Relaxed structures: PdAu4Ag3

The outermost plane of Ag on both faces of a (100) film of PdAu4Ag3 was replaced by Li, Cu or Cd. The film has 40 atoms in its cell. They relaxed, at the in-plane lattice that an earlier step gave it.

A (100) film of PdAu4Ag3, about 10 Å thick ({110} on the underlying tetragonal axes), relaxed in PBEsol:
40
Lattice="16.1627 0 0 0 4.0379 0 0 0 21.0758" pbc="T T F"
Au 6.119 0 6.522
Au 10.044 0 6.522
Ag 0 2.019 6.491
Ag 4.065 2.019 6.452
Ag 12.098 2.019 6.452
Au 2.017 0 6.552
Au 14.146 0 6.552
Pd 8.081 2.019 6.591
Pd 0 0 8.497
Ag 4.056 0 8.484
Ag 8.081 0 8.539
Ag 12.107 0 8.484
Au 2.001 2.019 8.514
Au 6.073 2.019 8.518
Au 10.09 2.019 8.518
Au 14.162 2.019 8.514
Au 2.003 0 10.538
Au 6.075 0 10.538
Au 10.087 0 10.538
Au 14.159 0 10.538
Ag 0 2.019 10.538
Ag 4.038 2.019 10.538
Pd 8.081 2.019 10.538
Ag 12.125 2.019 10.538
Ag 8.081 0 12.537
Pd 0 0 12.579
Ag 4.056 0 12.592
Ag 12.107 0 12.592
Au 2.001 2.019 12.562
Au 6.073 2.019 12.558
Au 10.09 2.019 12.558
Au 14.162 2.019 12.562
Au 2.017 0 14.524
Au 14.146 0 14.524
Pd 8.081 2.019 14.485
Au 6.119 0 14.553
Au 10.044 0 14.553
Ag 0 2.019 14.585
Ag 4.065 2.019 14.623
Ag 12.098 2.019 14.623

A (100) film of PdAu4Ag3, about 10 Å thick ({110} on the underlying tetragonal axes), relaxed in r2SCAN:
40
Lattice="16.1627 0 0 0 4.0379 0 0 0 21.0758" pbc="T T F"
Ag 4.07 2.019 6.335
Ag 12.092 2.019 6.335
Au 6.121 0 6.415
Au 10.041 0 6.415
Ag 0 2.019 6.384
Au 2.022 0 6.452
Au 14.14 0 6.452
Pd 8.081 2.019 6.492
Pd 0 0 8.439
Ag 4.056 0 8.429
Ag 12.107 0 8.429
Ag 8.081 0 8.485
Au 2 2.019 8.467
Au 6.074 2.019 8.468
Au 10.089 2.019 8.468
Au 14.163 2.019 8.467
Au 2.003 0 10.538
Au 6.08 0 10.538
Au 10.083 0 10.538
Au 14.16 0 10.538
Ag 0 2.019 10.538
Ag 4.04 2.019 10.538
Pd 8.081 2.019 10.538
Ag 12.122 2.019 10.538
Pd 0 0 12.637
Ag 4.056 0 12.647
Ag 8.081 0 12.591
Ag 12.107 0 12.647
Au 2 2.019 12.609
Au 6.074 2.019 12.608
Au 10.089 2.019 12.608
Au 14.163 2.019 12.609
Au 2.022 0 14.624
Au 14.14 0 14.624
Pd 8.081 2.019 14.584
Au 6.121 0 14.66
Au 10.041 0 14.66
Ag 0 2.019 14.692
Ag 4.07 2.019 14.741
Ag 12.092 2.019 14.741

A (100) film of PdAu4Ag3, about 10 Å thick ({110} on the underlying tetragonal axes), with Li for the outermost Ag, relaxed in PBEsol:
40
Lattice="16.1627 0 0 0 4.0379 0 0 0 21.1706" pbc="T T F"
Li 4.082 2.019 6.439
Li 12.081 2.019 6.439
Au 2.003 0 6.643
Au 6.184 0 6.624
Au 9.979 0 6.624
Au 14.159 0 6.643
Li 0 2.019 6.573
Pd 8.081 2.019 6.67
Pd 0 0 8.533
Ag 4.05 0 8.502
Ag 12.112 0 8.502
Au 1.987 2.019 8.547
Au 14.175 2.019 8.547
Ag 8.081 0 8.648
Au 6.021 2.019 8.561
Au 10.141 2.019 8.561
Au 2.002 0 10.585
Au 6.055 0 10.585
Au 10.108 0 10.585
Au 14.16 0 10.585
Ag 0 2.019 10.585
Ag 4.016 2.019 10.585
Pd 8.081 2.019 10.585
Ag 12.146 2.019 10.585
Ag 8.081 0 12.522
Pd 0 0 12.637
Au 1.987 2.019 12.624
Au 6.021 2.019 12.61
Au 10.141 2.019 12.61
Au 14.175 2.019 12.624
Ag 4.05 0 12.669
Ag 12.112 0 12.669
Au 2.003 0 14.527
Au 6.184 0 14.547
Au 9.979 0 14.547
Au 14.159 0 14.527
Pd 8.081 2.019 14.5
Li 0 2.019 14.597
Li 4.082 2.019 14.731
Li 12.081 2.019 14.731

A (100) film of PdAu4Ag3, about 10 Å thick ({110} on the underlying tetragonal axes), with Li for the outermost Ag, relaxed in r2SCAN:
40
Lattice="16.1627 0 0 0 4.0379 0 0 0 21.1706" pbc="T T F"
Li 4.086 2.019 6.303
Li 12.077 2.019 6.303
Au 2.019 0 6.537
Au 6.154 0 6.522
Au 10.008 0 6.522
Au 14.144 0 6.537
Li 0 2.019 6.468
Pd 8.081 2.019 6.568
Pd 0 0 8.464
Ag 4.042 0 8.456
Ag 12.12 0 8.456
Au 1.979 2.019 8.498
Au 6.021 2.019 8.507
Au 10.142 2.019 8.507
Au 14.184 2.019 8.498
Ag 8.081 0 8.583
Au 2.001 0 10.585
Au 6.07 0 10.585
Au 10.093 0 10.585
Au 14.162 0 10.585
Ag 0 2.019 10.585
Ag 4.023 2.019 10.585
Pd 8.081 2.019 10.585
Ag 12.14 2.019 10.585
Ag 8.081 0 12.588
Pd 0 0 12.707
Ag 4.042 0 12.714
Ag 12.12 0 12.714
Au 1.979 2.019 12.672
Au 6.021 2.019 12.664
Au 10.142 2.019 12.664
Au 14.184 2.019 12.672
Au 2.019 0 14.634
Au 6.154 0 14.649
Au 10.008 0 14.649
Au 14.144 0 14.634
Pd 8.081 2.019 14.602
Li 0 2.019 14.702
Li 4.086 2.019 14.867
Li 12.077 2.019 14.867

A (100) film of PdAu4Ag3, about 10 Å thick ({110} on the underlying tetragonal axes), with Cu for the outermost Ag, relaxed in PBEsol:
40
Lattice="16.1627 0 0 0 4.0379 0 0 0 21.1706" pbc="T T F"
Au 2.03 0 6.622
Au 5.998 0 6.593
Au 10.165 0 6.593
Au 14.133 0 6.622
Pd 8.081 2.019 6.635
Cu 0 2.019 6.838
Cu 4.035 2.019 6.792
Cu 12.128 2.019 6.792
Pd 0 0 8.52
Ag 8.081 0 8.547
Au 1.998 2.019 8.55
Au 14.165 2.019 8.55
Ag 4.035 0 8.566
Ag 12.128 0 8.566
Au 6.065 2.019 8.558
Au 10.097 2.019 8.558
Au 1.982 0 10.585
Au 6.095 0 10.585
Au 10.067 0 10.585
Au 14.181 0 10.585
Ag 0 2.019 10.585
Ag 4.037 2.019 10.585
Pd 8.081 2.019 10.585
Ag 12.126 2.019 10.585
Ag 4.035 0 12.604
Ag 8.081 0 12.623
Ag 12.128 0 12.604
Au 1.998 2.019 12.621
Au 6.065 2.019 12.613
Au 10.097 2.019 12.613
Au 14.165 2.019 12.621
Pd 0 0 12.65
Cu 0 2.019 14.333
Cu 4.035 2.019 14.378
Cu 12.128 2.019 14.378
Au 2.03 0 14.548
Au 14.133 0 14.548
Pd 8.081 2.019 14.536
Au 5.998 0 14.578
Au 10.165 0 14.578

A (100) film of PdAu4Ag3, about 10 Å thick ({110} on the underlying tetragonal axes), with Cu for the outermost Ag, relaxed in r2SCAN:
40
Lattice="16.1627 0 0 0 4.0379 0 0 0 21.1706" pbc="T T F"
Au 2.042 0 6.522
Au 5.97 0 6.483
Au 10.193 0 6.483
Au 14.12 0 6.522
Pd 8.081 2.019 6.532
Cu 4.031 2.019 6.696
Cu 12.131 2.019 6.696
Cu 0 2.019 6.756
Pd 0 0 8.458
Ag 4.036 0 8.519
Ag 8.081 0 8.48
Ag 12.127 0 8.519
Au 1.999 2.019 8.499
Au 6.064 2.019 8.502
Au 10.098 2.019 8.502
Au 14.164 2.019 8.499
Au 1.98 0 10.585
Au 6.108 0 10.585
Au 10.055 0 10.585
Au 14.182 0 10.585
Ag 0 2.019 10.585
Ag 4.043 2.019 10.585
Pd 8.081 2.019 10.585
Ag 12.12 2.019 10.585
Pd 0 0 12.713
Ag 4.036 0 12.652
Ag 8.081 0 12.69
Ag 12.127 0 12.652
Au 1.999 2.019 12.672
Au 6.064 2.019 12.669
Au 10.098 2.019 12.669
Au 14.164 2.019 12.672
Cu 0 2.019 14.414
Cu 4.031 2.019 14.475
Cu 12.131 2.019 14.475
Au 2.042 0 14.649
Au 14.12 0 14.649
Pd 8.081 2.019 14.639
Au 5.97 0 14.687
Au 10.193 0 14.687

A (100) film of PdAu4Ag3, about 10 Å thick ({110} on the underlying tetragonal axes), with Cd for the outermost Ag, relaxed in PBEsol:
40
Lattice="16.1627 0 0 0 4.0379 0 0 0 21.1706" pbc="T T F"
Cd 4.108 2.019 6.351
Cd 12.055 2.019 6.351
Au 6.14 0 6.534
Au 10.023 0 6.534
Cd 0 2.019 6.502
Au 2.063 0 6.606
Au 14.1 0 6.606
Pd 8.081 2.019 6.604
Pd 0 0 8.528
Ag 4.082 0 8.559
Ag 8.081 0 8.572
Ag 12.081 0 8.559
Au 2.032 2.019 8.582
Au 6.09 2.019 8.551
Au 10.072 2.019 8.551
Au 14.131 2.019 8.582
Au 1.997 0 10.585
Au 6.111 0 10.585
Au 10.052 0 10.585
Au 14.166 0 10.585
Ag 0 2.019 10.585
Ag 4.075 2.019 10.585
Pd 8.081 2.019 10.585
Ag 12.087 2.019 10.585
Pd 0 0 12.642
Ag 4.082 0 12.611
Ag 8.081 0 12.599
Ag 12.081 0 12.611
Au 2.032 2.019 12.589
Au 6.09 2.019 12.62
Au 10.072 2.019 12.62
Au 14.131 2.019 12.589
Au 2.063 0 14.565
Au 6.14 0 14.637
Au 10.023 0 14.637
Au 14.1 0 14.565
Pd 8.081 2.019 14.567
Cd 0 2.019 14.668
Cd 4.108 2.019 14.819
Cd 12.055 2.019 14.819

A (100) film of PdAu4Ag3, about 10 Å thick ({110} on the underlying tetragonal axes), with Cd for the outermost Ag, relaxed in r2SCAN:
40
Lattice="16.1627 0 0 0 4.0379 0 0 0 21.1706" pbc="T T F"
Cd 4.11 2.019 6.203
Cd 12.052 2.019 6.203
Au 6.125 0 6.424
Au 10.038 0 6.424
Cd 0 2.019 6.395
Au 2.071 0 6.497
Au 14.092 0 6.497
Pd 8.081 2.019 6.507
Pd 0 0 8.461
Ag 4.076 0 8.512
Ag 8.081 0 8.515
Ag 12.087 0 8.512
Au 2.03 2.019 8.531
Au 6.088 2.019 8.496
Au 10.075 2.019 8.496
Au 14.133 2.019 8.531
Au 1.985 0 10.585
Au 6.11 0 10.585
Au 10.052 0 10.585
Au 14.178 0 10.585
Ag 0 2.019 10.585
Ag 4.076 2.019 10.585
Pd 8.081 2.019 10.585
Ag 12.086 2.019 10.585
Au 2.03 2.019 12.639
Au 14.133 2.019 12.639
Pd 0 0 12.71
Ag 4.076 0 12.658
Ag 8.081 0 12.656
Ag 12.087 0 12.658
Au 6.088 2.019 12.674
Au 10.075 2.019 12.674
Au 2.071 0 14.674
Au 6.125 0 14.747
Au 10.038 0 14.747
Au 14.092 0 14.674
Pd 8.081 2.019 14.664
Cd 0 2.019 14.776
Cd 4.11 2.019 14.968
Cd 12.052 2.019 14.968
